Mg3Y3Au2Ag (P-62m)

The starting structure is a calculated one from the Open Quantum Materials Database.

We optimised the atoms and lattice with plane-wave r2SCAN in our DFT code, keeping the symmetry. For comparison we relaxed it with the hybrid HSE06 (our DFT code), PBEsol (our DFT code) and the hybrid HSEsol+SOC (our DFT code).

Computing times, on virtual CPUs of a shared AMD EPYC server
Method | k-points | One run
r2SCAN (our DFT code) | 5×5×8 | 74 s on 1 CPU
r2SCAN (VASP) | 5×5×8 | not given
PBEsol (our DFT code) | 5×5×8 | 40 s on 1 CPU
SCAN (VASP) | 5×5×8 | not given
rMS-RPBEl (VASP) | 5×5×8 | not given
HSE06 (our DFT code) | 5×5×8 | 78 s on 8 CPUs
HSEsol+SOC (our DFT code) | 5×5×8 | 4.2 min on 16 CPUs
One run is the wall time to compute the 9-atom cell from scratch, at fixed geometry with those k-points, plus any analysis of its bands, orbitals and charges, which differs between methods.

r2SCAN: This metal's shear constants change too much with the k-mesh or smearing to give. HSE06 tends to make a metal's bands too wide and its moments too large, so a GGA is often nearer to measurement. HSEsol+SOC tends to make a metal's bands too wide and its moments too large, so a GGA is often nearer to measurement. HSEsol is HSE06's screened hybrid on PBEsol in place of PBE. The density of states is a broadened average over interpolated bands, and can be 20% or more from the value at the Fermi level itself.

Property | Method and value
Formation energy (eV/atom) | r2SCAN gives −0.608, HSE06 gives −0.586, PBEsol gives −0.576
Volume per atom (Å³) | r2SCAN gives 22.86, HSE06 gives 23.08, PBEsol gives 22.23, HSEsol+SOC gives 22.28
Bulk modulus (GPa) | r2SCAN gives 72, PBEsol gives 73
Density of states within 0.4 eV of E_F (states/eV per atom) | r2SCAN gives 0.73, HSE06 gives 0.66, PBEsol gives 0.77, HSEsol+SOC gives 0.61

It has no band gap in r2SCAN. It has none in HSE06 or HSEsol+SOC either.

At 0 K, PBEsol finds no imaginary vibration at the zone centre.

The crystal is hexagonal (P-62m). Its primitive cell in JSON:
{"lattice_angstrom": [[7.6523, 0.0, 0.0], [-3.8261, 6.6271, 0.0], [0.0, 0.0, 4.0565]], "species": ["Mg", "Mg", "Mg", "Y", "Y", "Y", "Ag", "Au", "Au"], "fractional": [[0.7532, 0.0, 0.5], [0.2468, 0.2468, 0.5], [0.0, 0.7532, 0.5], [0.4164, 0.0, 0.0], [0.5836, 0.5836, 0.0], [0.0, 0.4164, 0.0], [0.0, 0.0, 0.0], [0.3333, 0.6667, 0.5], [0.6667, 0.3333, 0.5]]}